Relaxed structures: Ni4GeSi3

Biaxial strain was applied to Ni4GeSi3 in the (0001) plane. Positive strain is tensile. Indices refer to the conventional cell of the ordered crystal (R3). On the cubic axes of the simpler crystal in which Si and Ge aren't told apart, (0001) is of the type {111}. The atoms and the rest of the lattice relaxed, so that the only stress is the imposed one.

Ni4GeSi3 (R3), -2.4% biaxial strain in the (0001) plane, relaxed in r2SCAN (VASP):
{"group": "R3", "cell": {"a": 6.208, "c": 8.114}, "sites": [["Ge", "3a", 0, 0, 0.3496], ["Ni", "3a", 0, 0, 0.6523], ["Ni", "9b", 0.0246, 0.7662, 0.1138], ["Si", "9b", 0.1094, 0.4018, 0.5522]]}

Ni4GeSi3 (R3), -2.4% biaxial strain in the (0001) plane, relaxed in PBEsol (GPAW):
{"group": "R3", "cell": {"a": 6.217, "c": 8.133}, "sites": [["Ge", "3a", 0, 0, 0.349], ["Ni", "3a", 0, 0, 0.6545], ["Ni", "9b", 0.0249, 0.7665, 0.1132], ["Si", "9b", 0.1078, 0.3996, 0.5523]]}

Ni4GeSi3 (R3), -1.2% biaxial strain in the (0001) plane, relaxed in r2SCAN (VASP):
{"group": "R3", "cell": {"a": 6.284, "c": 8.005}, "sites": [["Ge", "3a", 0, 0, 0.349], ["Ni", "3a", 0, 0, 0.6523], ["Ni", "9b", 0.0241, 0.7647, 0.1142], ["Si", "9b", 0.1084, 0.4013, 0.552]]}

Ni4GeSi3 (R3), -1.2% biaxial strain in the (0001) plane, relaxed in PBEsol (GPAW):
{"group": "R3", "cell": {"a": 6.293, "c": 8.018}, "sites": [["Ge", "3a", 0, 0, 0.3485], ["Ni", "3a", 0, 0, 0.6538], ["Ni", "9b", 0.0248, 0.765, 0.1138], ["Si", "9b", 0.1071, 0.3994, 0.5521]]}

Ni4GeSi3 (R3), +1.2% biaxial strain in the (0001) plane, relaxed in r2SCAN (VASP):
{"group": "R3", "cell": {"a": 6.437, "c": 7.802}, "sites": [["Ge", "3a", 0, 0, 0.6533], ["Ni", "3a", 0, 0, 0.3476], ["Ni", "9b", 0.0936, 0.6897, 0.5517], ["Si", "9b", 0.0391, 0.267, 0.1146]]}

Ni4GeSi3 (R3), +1.2% biaxial strain in the (0001) plane, relaxed in PBEsol (GPAW):
{"group": "R3", "cell": {"a": 6.446, "c": 7.805}, "sites": [["Ge", "3a", 0, 0, 0.6541], ["Ni", "3a", 0, 0, 0.3466], ["Ni", "9b", 0.0939, 0.691, 0.552], ["Si", "9b", 0.0395, 0.2681, 0.1145]]}

Ni4GeSi3 (R3), +2.4% biaxial strain in the (0001) plane, relaxed in r2SCAN (VASP):
{"group": "R3", "cell": {"a": 6.513, "c": 7.7}, "sites": [["Ge", "3a", 0, 0, 0.6556], ["Ni", "3a", 0, 0, 0.3472], ["Ni", "9b", 0.09, 0.6892, 0.5515], ["Si", "9b", 0.0383, 0.2684, 0.1143]]}

Ni4GeSi3 (R3), +2.4% biaxial strain in the (0001) plane, relaxed in PBEsol (GPAW):
{"group": "R3", "cell": {"a": 6.523, "c": 7.7}, "sites": [["Ge", "3a", 0, 0, 0.6564], ["Ni", "3a", 0, 0, 0.3465], ["Ni", "9b", 0.0903, 0.6909, 0.5516], ["Si", "9b", 0.0386, 0.2689, 0.1141]]}

Ni4GeSi3 (R3), +2.4% biaxial strain in the (0001) plane, other dimensions held, relaxed in r2SCAN (VASP):
{"group": "R3", "cell": {"a": 6.513, "c": 7.903}, "sites": [["Ge", "3a", 0, 0, 0.6537], ["Ni", "3a", 0, 0, 0.3487], ["Ni", "9b", 0.0917, 0.686, 0.5514], ["Si", "9b", 0.0401, 0.2666, 0.1145]]}

Ni4GeSi3 (R3), +2.4% biaxial strain in the (0001) plane, other dimensions held, relaxed in PBEsol (GPAW):
{"group": "R3", "cell": {"a": 6.523, "c": 7.909}, "sites": [["Ge", "3a", 0, 0, 0.6543], ["Ni", "3a", 0, 0, 0.3473], ["Ni", "9b", 0.0924, 0.6881, 0.5518], ["Si", "9b", 0.0404, 0.268, 0.1144]]}
